Relaxed structures: AuInSb

Films of AuInSb with (11-20) faces were cut to different thicknesses. Each has the bulk's composition, and bare surfaces. Indices refer to the conventional cell of the ordered crystal (P3m1). The in-plane lattice was held at the bulk's, and all atoms relaxed.

The (11-20) surface of AuInSb (P3m1), 6.1 Å film, relaxed in r2SCAN:
9
Lattice="5.0921 0 0 0 7.1001 0 0 0 17.0509" pbc="T T F"
Sb 4.599 0.984 5.839
In 1.112 5.798 6.549
Au 5.038 3.377 6.97
Au 4.371 0.685 8.525
In 1.992 2.164 8.525
Sb 3.395 5.233 8.525
Au 5.038 3.377 10.081
In 1.112 5.798 10.502
Sb 4.599 0.984 11.212

The (11-20) surface of AuInSb (P3m1), 6.1 Å film, relaxed in PBEsol:
9
Lattice="5.0865 0 0 0 7.0171 0 0 0 17.0509" pbc="T T F"
Sb 4.564 0.975 5.841
In 1.095 5.741 6.593
Au 5.029 3.317 7.041
Au 4.423 0.689 8.525
In 2.038 2.115 8.525
Sb 3.386 5.199 8.525
Au 5.029 3.317 10.01
In 1.095 5.741 10.458
Sb 4.564 0.975 11.21

The (11-20) surface of AuInSb (P3m1), 8.1 Å film, relaxed in r2SCAN:
12
Lattice="5.0921 0 0 0 7.1001 0 0 0 19.0764" pbc="T T F"
Sb 3.955 1.067 6.522
Au 0.095 3.504 6.54
In 1.279 6.059 6.528
Sb 3.547 4.83 8.25
In 1.785 2.234 8.408
Au 5.085 0.057 8.835
Au 5.085 3.607 10.241
In 1.785 5.784 10.669
Sb 3.547 1.279 10.826
In 1.279 2.508 12.548
Au 0.095 7.054 12.536
Sb 3.955 4.617 12.555

The (11-20) surface of AuInSb (P3m1), 8.1 Å film, relaxed in PBEsol:
12
Lattice="5.0865 0 0 0 7.0171 0 0 0 19.0764" pbc="T T F"
Sb 3.935 1.038 6.576
Au 0.12 3.449 6.605
In 1.263 6.009 6.567
Sb 3.537 4.807 8.233
In 1.795 2.182 8.435
Au 5.078 0.057 8.89
Au 5.078 3.566 10.186
In 1.795 5.691 10.642
Sb 3.537 1.298 10.844
In 1.263 2.5 12.509
Sb 3.935 4.547 12.5
Au 0.12 6.958 12.472

The (11-20) surface of AuInSb (P3m1), 10.1 Å film, relaxed in r2SCAN:
15
Lattice="5.0921 0 0 0 7.1001 0 0 0 21.1019" pbc="T T F"
Sb 3.59 1.394 6.421
Au 0.087 3.62 6.529
In 1.705 5.896 6.656
Au 4.995 0.036 8.36
In 1.644 2.24 8.449
Sb 3.765 4.684 8.636
Sb 3.666 1.034 10.551
Au 0.186 3.37 10.551
In 1.393 6.006 10.551
Sb 3.765 4.684 12.466
Au 4.995 0.036 12.742
In 1.644 2.24 12.652
In 1.705 5.896 14.446
Au 0.087 3.62 14.573
Sb 3.59 1.394 14.681

The (11-20) surface of AuInSb (P3m1), 10.1 Å film, relaxed in PBEsol:
15
Lattice="5.0865 0 0 0 7.0171 0 0 0 21.1019" pbc="T T F"
Sb 3.625 1.394 6.439
Au 0.069 3.644 6.622
In 1.76 5.852 6.706
Au 4.964 0.009 8.361
In 1.634 2.179 8.421
Sb 3.715 4.613 8.757
Sb 3.657 1.016 10.551
Au 0.235 3.271 10.551
In 1.352 5.939 10.551
Sb 3.715 4.613 12.345
Au 4.964 0.009 12.741
In 1.634 2.179 12.681
In 1.76 5.852 14.396
Au 0.069 3.644 14.48
Sb 3.625 1.394 14.663

The (11-20) surface of AuInSb (P3m1), 12.2 Å film, relaxed in r2SCAN:
18
Lattice="5.0921 0 0 0 7.1001 0 0 0 23.1274" pbc="T T F"
Sb 3.6 1.324 6.404
Au 0.014 3.643 6.442
In 1.583 5.942 6.631
In 1.684 2.286 8.313
Au 4.989 0.135 8.468
Sb 3.724 4.76 8.568
Au 0.201 3.333 10.37
In 1.489 5.966 10.422
Sb 3.788 1.012 10.858
Sb 3.788 4.562 12.269
In 1.489 2.416 12.705
Au 0.201 6.883 12.757
Sb 3.724 1.21 14.559
Au 4.989 3.686 14.659
In 1.684 5.836 14.815
In 1.583 2.392 16.497
Au 0.014 0.093 16.686
Sb 3.6 4.874 16.724

The (11-20) surface of AuInSb (P3m1), 12.2 Å film, relaxed in PBEsol:
18
Lattice="5.0865 0 0 0 7.0171 0 0 0 23.1274" pbc="T T F"
Sb 3.634 1.338 6.446
Au 0.068 3.614 6.509
In 1.586 5.92 6.726
In 1.729 2.257 8.356
Au 4.965 0.182 8.537
Sb 3.744 4.72 8.596
Au 0.176 3.23 10.371
In 1.439 5.839 10.422
Sb 3.71 0.968 10.908
Sb 3.71 4.476 12.219
In 1.439 2.331 12.706
Au 0.176 6.738 12.757
Sb 3.744 1.211 14.531
Au 4.965 3.69 14.591
In 1.729 5.765 14.771
In 1.586 2.412 16.402
Au 0.068 0.106 16.618
Sb 3.634 4.846 16.682
